Relaxed structures: MgCdZnO3

Biaxial strain was applied to MgCdZnO3 in the (001) plane. Positive strain is tensile. Indices refer to the conventional cell of the ordered crystal (Cmc21). The atoms and the rest of the lattice relaxed, so that the only stress is the imposed one.

MgCdZnO3 (P21), -3% biaxial strain in the (001) plane, relaxed in r2SCAN (VASP):
{"group": "P2_1", "cell": {"a": 3.264, "b": 5.406, "c": 8.882, "beta": 100.58}, "sites": [["Cd", "2a", 0.2143, 0.4979, 0.4283], ["Mg", "2a", 0.1031, 0.9991, 0.206], ["O", "2a", 0.0974, 0.3637, 0.1934], ["O", "2a", 0.209, 0.9051, 0.4183], ["O", "2a", 0.4445, 0.3699, 0.8892], ["Zn", "2a", 0.4494, 0.0053, 0.9008]]}

MgCdZnO3 (P21), -3% biaxial strain in the (001) plane, relaxed in PBEsol (VASP) (doubtful: it relaxed to a cell whose proportions differ from the given one's by over 8%):
{"group": "P2_1", "cell": {"a": 3.265, "b": 5.418, "c": 8.855, "beta": 100.63}, "sites": [["Cd", "2a", 0.2142, 0.4997, 0.4289], ["Mg", "2a", 0.1029, 0.9993, 0.2058], ["O", "2a", 0.0966, 0.3645, 0.1943], ["O", "2a", 0.21, 0.9036, 0.4194], ["O", "2a", 0.445, 0.3685, 0.8899], ["Zn", "2a", 0.4506, 0.0052, 0.9]]}

MgCdZnO3 (P21), -1.5% biaxial strain in the (001) plane, relaxed in r2SCAN (VASP):
{"group": "P2_1", "cell": {"a": 3.314, "b": 5.304, "c": 9.019, "beta": 100.58}, "sites": [["Cd", "2a", 0.2146, 0.4885, 0.4293], ["Mg", "2a", 0.103, 0.9965, 0.2059], ["O", "2a", 0.0965, 0.3693, 0.1936], ["O", "2a", 0.2091, 0.9087, 0.4179], ["O", "2a", 0.4447, 0.3752, 0.8894], ["Zn", "2a", 0.4509, 0.0028, 0.901]]}

MgCdZnO3 (P21), -1.5% biaxial strain in the (001) plane, relaxed in PBEsol (VASP) (doubtful: it relaxed to a cell whose proportions differ from the given one's by over 8%):
{"group": "P2_1", "cell": {"a": 3.315, "b": 5.317, "c": 8.992, "beta": 100.63}, "sites": [["Cd", "2a", 0.2149, 0.4908, 0.43], ["Mg", "2a", 0.103, 0.9968, 0.2059], ["O", "2a", 0.0974, 0.37, 0.1945], ["O", "2a", 0.2096, 0.9072, 0.4191], ["O", "2a", 0.445, 0.3738, 0.89], ["Zn", "2a", 0.45, 0.0024, 0.9002]]}

MgCdZnO3 (P21), +1.5% biaxial strain in the (001) plane, relaxed in r2SCAN (VASP):
{"group": "Cmc2_1", "cell": {"a": 3.415, "b": 18.272, "c": 5.036}, "sites": [["Cd", "4a", 0, 0.2153, 0.5343], ["Mg", "4a", 0, 0.1028, 0.0119], ["O", "4a", 0, 0.097, 0.6166], ["O", "4a", 0, 0.2089, 0.0762], ["O", "4a", 0, 0.4448, 0.6127], ["Zn", "4a", 0, 0.4508, 0.0074]]}

MgCdZnO3 (P21), +1.5% biaxial strain in the (001) plane, relaxed in PBEsol (VASP) (doubtful: it relaxed to a cell whose proportions differ from the given one's by over 8%):
{"group": "Cmc2_1", "cell": {"a": 3.416, "b": 18.213, "c": 5.053}, "sites": [["Cd", "4a", 0, 0.2157, 0.9687], ["Mg", "4a", 0, 0.1028, 0.4881], ["O", "4a", 0, 0.0975, 0.8837], ["O", "4a", 0, 0.2096, 0.4213], ["O", "4a", 0, 0.4451, 0.8861], ["Zn", "4a", 0, 0.4503, 0.4931]]}

MgCdZnO3 (P21), +3% biaxial strain in the (001) plane, relaxed in r2SCAN (VASP):
{"group": "P2_1", "cell": {"a": 3.465, "b": 4.859, "c": 9.432, "beta": 100.58}, "sites": [["Cd", "2a", 0.2157, 0.4513, 0.4315], ["Mg", "2a", 0.1025, 0.9802, 0.2048], ["O", "2a", 0.0976, 0.3942, 0.1946], ["O", "2a", 0.2088, 0.9333, 0.4176], ["O", "2a", 0.4449, 0.3968, 0.8901], ["Zn", "2a", 0.4501, 0.985, 0.901]]}

MgCdZnO3 (P21), +3% biaxial strain in the (001) plane, relaxed in PBEsol (VASP) (doubtful: it relaxed to a cell whose proportions differ from the given one's by over 8%):
{"group": "P2_1", "cell": {"a": 3.467, "b": 4.864, "c": 9.402, "beta": 100.63}, "sites": [["Cd", "2a", 0.2159, 0.4523, 0.4321], ["Mg", "2a", 0.1025, 0.9797, 0.205], ["O", "2a", 0.0975, 0.3951, 0.1952], ["O", "2a", 0.2095, 0.9323, 0.4189], ["O", "2a", 0.4453, 0.3962, 0.8906], ["Zn", "2a", 0.4505, 0.9854, 0.9007]]}

MgCdZnO3 (P21), +3% biaxial strain in the (001) plane, other dimensions held, relaxed in r2SCAN (VASP):
{"group": "P2_1", "cell": {"a": 3.465, "b": 5.192, "c": 9.432, "beta": 100.58}, "sites": [["Cd", "2a", 0.2162, 0.4737, 0.4323], ["Mg", "2a", 0.1032, 0.9911, 0.2058], ["O", "2a", 0.0985, 0.38, 0.1957], ["O", "2a", 0.2091, 0.917, 0.4182], ["O", "2a", 0.4451, 0.3835, 0.8909], ["Zn", "2a", 0.4493, 0.9956, 0.9007]]}

MgCdZnO3 (P21), +3% biaxial strain in the (001) plane, other dimensions held, relaxed in PBEsol (VASP) (doubtful: it relaxed to a cell whose proportions differ from the given one's by over 8%):
{"group": "P2_1", "cell": {"a": 3.467, "b": 5.2, "c": 9.402, "beta": 100.63}, "sites": [["Cd", "2a", 0.2163, 0.476, 0.4328], ["Mg", "2a", 0.103, 0.9909, 0.206], ["O", "2a", 0.0981, 0.3809, 0.1964], ["O", "2a", 0.2099, 0.9152, 0.4196], ["O", "2a", 0.4457, 0.3825, 0.8914], ["Zn", "2a", 0.4503, 0.9955, 0.9003]]}
